Orthorhombic LiMgVO4 from first principles

The starting structure is Materials Project mp-560157.

Method
VASP relaxed the atoms and the lattice in PBE+U, with PBE PAW potentials (Li_sv, O, Mg, V_pv), a 520 eV cutoff, Gaussian smearing of 0.05 eV, U = 3.25 eV on V d and 5×5×4 k-points along the computed cell's own vectors. r2SCAN was run once at that geometry, with no U, from the same starting spins. The spins are collinear and spin–orbit coupling is left out, so no moment has an orbital part. An atom's moment is the part within a sphere round it, so the atoms' moments needn't add up to the cell's.

Computing times, on virtual CPUs of a shared server
Method | k-points | Work | Runs | Total CPU time
PBE+U (VASP) | 5×5×4 | 1 cell of 14 atoms, relaxed | 5 | 2 h
r2SCAN (VASP) | 5×5×4 | 1 cell of 14 atoms, fixed geometry | 1 | 14 min
A total includes any relaxation, mostly from another method's geometry, and further runs for band edges, spin states, other properties or references, whose cells and meshes can differ.

The PBE+U formation energy is against the pure elements, each relaxed by the same method but with no U on V. It includes the fitted corrections of Wang et al. (2021) that the Materials Project uses: −0.687 eV for each O and −1.700 eV for each V. In a test on known compounds, such values lay typically 0.05 eV per atom from measured enthalpies, and over 0.18 in one case of ten. It doesn't show whether the crystal is stable against other compounds.

Structure
The crystal is orthorhombic, Cmcm (No. 63), with a = 5.707 Å, b = 8.696 Å, c = 6.292 Å. These and the sites are of the conventional cell, and the computed one has 14 atoms.

Element | Site | Position | Spin moment in PBE+U (μB) | Spin moment in r2SCAN (μB)
Li | 4c | 0, 0.1622, 3/4 | 0.00 | 0.00
O | 8f | 0, 0.2601, 0.0281 | 0.00 | 0.00
O | 8g | 0.2455, 0.0194, 1/4 | 0.00 | 0.00
Mg | 4b | 0, 1/2, 0 | 0.00 | 0.00
V | 4c | 0, 0.1458, 1/4 | 0.00 | 0.00

Results
Property | Method and value
Net spin moment of the 14-atom cell | PBE+U gives 0.00 μB, r2SCAN gives 0.01 μB
Formation energy | PBE+U gives −2.676 eV/atom
Volume | PBE+U gives 11.15 Å³ per atom

In PBE+U the state given has no atom with a moment of 0.1 μB or more, and a gap at the computed k-points. Its spins started with sizes of 3 μB on V. The crystal was first relaxed from a start with parallel spins, and two other patterns of signs were then tried at that geometry. Both ended with much the same moments as the first. An order that wasn't tried may lie lower. The relaxation kept the symmetry of the atoms and their starting spins. Any distortions of under 0.02 Å were then averaged out.

Experiment
The measured lattice constant a is 5.6283 Å at 293 K (Crystallography Open Database entry 4030193, 1988), while PBE+U gives 5.707 Å. The measured lattice constant b is 8.6123 Å at 293 K (Crystallography Open Database entry 4030193, 1988), while PBE+U gives 8.696 Å. The measured lattice constant c is 6.2381 Å at 293 K (Crystallography Open Database entry 4030193, 1988), while PBE+U gives 6.292 Å.